Crystal record: Au4PdIn (C2/m)

Au4PdIn was modelled from Au4AgIn (C2/m) by replacing Ag by Pd.

Method
The DFT code relaxed the cell in r2SCAN, with the DFT code's soft PAW datasets, plane waves to 500 eV, Gaussian smearing of 0.1 eV. A copy was also relaxed with the hybrid HSE06.

Computing times, on virtual CPUs of a shared AMD EPYC server
Method | k-points | One run
r2SCAN | 10×10×9 | 2.7 min on 1 CPU
r2SCAN+SOC | 10×10×9 | 1.8 min on 4 CPUs
HSE06 | 8×8×7 | 55 s on 8 CPUs
One run is the wall time to compute the 6-atom cell from scratch, at fixed geometry with those k-points, plus any analysis of its bands, orbitals and charges, which differs between methods.

The plasma energy is the unscreened one, from the bands' slopes on the Fermi surface, which was sampled on a fine grid of its own, and not on the k-mesh. It is not the plasmon's energy, which is shifted by transitions between bands. Among metals that have been measured, Drude fits to optical data mostly come within 10% of such values for simple and noble metals. They are up to about 40% lower for transition metals and their compounds, and lower still for strongly correlated ones. The mean over directions is a root mean square. Spin-orbit coupling can matter with Au: in tests on metals with 5d elements, it lowered the plasma energy by 5% typically and 17% at most. The resistivity is only the part that phonons cause in a perfect, ordered crystal, by the Boltzmann equation with harmonic phonons and no thermal expansion. In tests, half of 74 compounds measured 1.1 to 2 times r2SCAN's value, or 1.2 to 2.1 times PBEsol's, in part from their defects. A quarter measured more, carbides often several times as much, and a few about a third less than was computed. Spin-orbit coupling is left out, and can matter with Au: in tests with Ta, W, Re, Ir and Pt, leaving it out put the resistivity 4 to 36% low. The mean over directions is the inverse of the mean conductivity, and is near a polycrystal's value. HSE06 tends to make a metal's bands too wide and its moments too large, so a GGA is often nearer to measurement.

Structure
{"space_group": "C2/m (No. 12)", "abc_angstrom": [5.078, 8.857, 5.003], "angles": [90, 110.64, 90], "sites": [["Pd", "2a", 0, 0, 0], ["In", "2d", 0, 0.5, 0.5], ["Au", "4g", 0, 0.3323, 0], ["Au", "4h", 0, 0.1644, 0.5]]}

Properties
Formation energy (eV/atom): r2SCAN gives −0.183, HSE06 gives −0.217
Volume per atom (Å³): r2SCAN gives 17.55, HSE06 gives 17.60
Resistivity from phonons at 300 K (mean over directions), in μΩ cm: r2SCAN gives 8.04
Drude plasma energy (mean over directions), in eV: r2SCAN gives 7.11

It has no band gap in r2SCAN. It has none in HSE06 either.

Stability
At 0 K, r2SCAN finds no imaginary vibration in a supercell of 48 atoms.